Relaxed structures: TaMo2CrN4

In TaMo2CrN4, every Ta atom was replaced by V or Nb. Each began in the structure of TaMo2CrN4, and the atoms and the lattice relaxed within its symmetry.

VMo2CrN4 (P-6m2), held on the lattice of TaMo2CrN4, relaxed in PBEsol (VASP) (doubtful):
{"group": "P-6m2", "cell": {"a": 2.821, "c": 11.104}, "sites": [["Cr", "1a", 0, 0, 0], ["Mo", "2g", 0, 0, 0.2488], ["N", "2h", "1/3", "2/3", 0.1144], ["N", "2i", "2/3", "1/3", 0.3821], ["V", "1b", 0, 0, 0.5]]}
